Relaxed structures: CdMgS2

One point defect at a time was put into CdMgS2: S vacancy (next to 3 Cd and 1 Mg); Mg vacancy; Cd vacancy. The perfect cell has 36 atoms. Its lattice was held, and the atoms relaxed.

A neutral S vacancy (next to 3 Cd and 1 Mg) in CdMgS2 (P3m1), 36-atom cell, relaxed in PBE (VASP):
{"group": "R3m", "cell": {"a": 12.368, "c": 20.021}, "sites": [["Cd", "9b", 0.1706, 0.0853, 0.6658], ["Cd", "9b", 0.2135, 0.427, 0.6704], ["Cd", "9b", 0.2212, 0.4424, 0.9961], ["Mg", "3a", 0, 0, 0.1617], ["Mg", "3a", 0, 0, 0.4951], ["Mg", "3a", 0, 0, 0.8918], ["Mg", "18c", 0.0009, 0.3322, 0.4995], ["S", "3a", 0, 0, 0.0322], ["S", "3a", 0, 0, 0.3723], ["S", "9b", 0.2195, 0.1097, 0.5354], ["S", "9b", 0.221, 0.4421, 0.5402], ["S", "9b", 0.2219, 0.1109, 0.1997], ["S", "18c", 0.0157, 0.3389, 0.3757]]}

A neutral Cd vacancy in CdMgS2 (P3m1), 36-atom cell, spin-polarized, relaxed in PBE (VASP):
{"group": "R3m", "cell": {"a": 12.368, "c": 20.021}, "sites": [["Cd", "3a", 0, 0, 0.2218], ["Cd", "3a", 0, 0, 0.5543], ["Cd", "18c", 0.0009, 0.3294, 0.8885], ["Mg", "9b", 0.1104, 0.2208, 0.0556], ["Mg", "9b", 0.1104, 0.5552, 0.3913], ["Mg", "9b", 0.1106, 0.5553, 0.0572], ["S", "3a", 0, 0, 0.094], ["S", "3a", 0, 0, 0.426], ["S", "3a", 0, 0, 0.7545], ["S", "9b", 0.1079, 0.2158, 0.9324], ["S", "9b", 0.11, 0.555, 0.9331], ["S", "9b", 0.111, 0.2221, 0.6003], ["S", "18c", 0.0001, 0.3344, 0.7599]]}
